Relaxed structures: Y2Ir3Rh

In Y2Ir3Rh, one Rh atom in 4 was replaced by Co, Ru or Au. All runs used one cell of 24 atoms, in which the atoms and the lattice relaxed.

Y2Ir3Rh (R-3m), relaxed in SG4 (VASP):
{"group": "R-3m", "cell": {"a": 5.291, "c": 12.946}, "sites": [["Ir", "9d", 0, 0.5, 0.5], ["Rh", "3a", 0, 0, 0], ["Y", "6c", 0, 0, 0.3755]]}

Co substituting for Rh in Y2Ir3Rh (R-3m), 1 in 4, relaxed in r2SCAN (VASP):
{"group": "R-3m", "cell": {"a": 10.673, "c": 12.88}, "sites": [["Co", "3a", 0, 0, 0], ["Ir", "18g", 0, 0.25, 0.5], ["Ir", "18h", 0.0831, 0.1661, 0.1612], ["Rh", "9e", 0, 0.5, 0], ["Y", "6c", 0, 0, 0.3741], ["Y", "18h", 0.0002, 0.5001, 0.6247]]}

Co substituting for Rh in Y2Ir3Rh (R-3m), 1 in 4, relaxed in PBEsol (VASP):
{"group": "R-3m", "cell": {"a": 10.593, "c": 12.791}, "sites": [["Co", "3a", 0, 0, 0], ["Ir", "18g", 0, 0.2501, 0.5], ["Ir", "18h", 0.083, 0.166, 0.1616], ["Rh", "9e", 0, 0.5, 0], ["Y", "6c", 0, 0, 0.3742], ["Y", "18h", 0.0001, 0.5001, 0.6247]]}

Co substituting for Rh in Y2Ir3Rh (R-3m), 1 in 4, relaxed in SG4 (VASP):
{"group": "R-3m", "cell": {"a": 10.589, "c": 12.798}, "sites": [["Co", "3a", 0, 0, 0], ["Ir", "18g", 0, 0.2501, 0.5], ["Ir", "18h", 0.083, 0.166, 0.1618], ["Rh", "9e", 0, 0.5, 0], ["Y", "6c", 0, 0, 0.3742], ["Y", "18h", 0.0001, 0.5001, 0.6247]]}

Ru substituting for Rh in Y2Ir3Rh (R-3m), 1 in 4, relaxed in r2SCAN (VASP):
{"group": "R-3m", "cell": {"a": 10.673, "c": 13.024}, "sites": [["Ir", "18g", 0, 0.2503, 0.5], ["Ir", "18h", 0.0836, 0.1672, 0.1647], ["Rh", "9e", 0, 0.5, 0], ["Ru", "3a", 0, 0, 0], ["Y", "6c", 0, 0, 0.3751], ["Y", "18h", 0.0011, 0.5006, 0.3752]]}

Ru substituting for Rh in Y2Ir3Rh (R-3m), 1 in 4, relaxed in PBEsol (VASP):
{"group": "R-3m", "cell": {"a": 10.594, "c": 12.928}, "sites": [["Ir", "18g", 0, 0.2503, 0.5], ["Ir", "18h", 0.0836, 0.1671, 0.1649], ["Rh", "9e", 0, 0.5, 0], ["Ru", "3a", 0, 0, 0], ["Y", "6c", 0, 0, 0.3751], ["Y", "18h", 0.0011, 0.5005, 0.3751]]}

Ru substituting for Rh in Y2Ir3Rh (R-3m), 1 in 4, relaxed in SG4 (VASP):
{"group": "R-3m", "cell": {"a": 10.591, "c": 12.931}, "sites": [["Ir", "18g", 0, 0.2503, 0.5], ["Ir", "18h", 0.0836, 0.1671, 0.1649], ["Rh", "9e", 0, 0.5, 0], ["Ru", "3a", 0, 0, 0], ["Y", "6c", 0, 0, 0.3752], ["Y", "18h", 0.0011, 0.5005, 0.3752]]}

Au substituting for Rh in Y2Ir3Rh (R-3m), 1 in 4, relaxed in r2SCAN (VASP):
{"group": "R-3m", "cell": {"a": 10.706, "c": 13.048}, "sites": [["Au", "3a", 0, 0, 0], ["Ir", "18g", 0, 0.2492, 0.5], ["Ir", "18h", 0.0834, 0.1669, 0.1707], ["Rh", "9e", 0, 0.5, 0], ["Y", "6c", 0, 0, 0.3771], ["Y", "18h", 0.0026, 0.5013, 0.3756]]}

Au substituting for Rh in Y2Ir3Rh (R-3m), 1 in 4, relaxed in PBEsol (VASP):
{"group": "R-3m", "cell": {"a": 10.626, "c": 12.955}, "sites": [["Au", "3a", 0, 0, 0], ["Ir", "18g", 0, 0.2492, 0.5], ["Ir", "18h", 0.0835, 0.167, 0.1706], ["Rh", "9e", 0, 0.5, 0], ["Y", "6c", 0, 0, 0.377], ["Y", "18h", 0.0024, 0.5012, 0.3755]]}

Au substituting for Rh in Y2Ir3Rh (R-3m), 1 in 4, relaxed in SG4 (VASP):
{"group": "R-3m", "cell": {"a": 10.622, "c": 12.957}, "sites": [["Au", "3a", 0, 0, 0], ["Ir", "18g", 0, 0.2492, 0.5], ["Ir", "18h", 0.0835, 0.167, 0.1705], ["Rh", "9e", 0, 0.5, 0], ["Y", "6c", 0, 0, 0.377], ["Y", "18h", 0.0023, 0.5011, 0.3756]]}
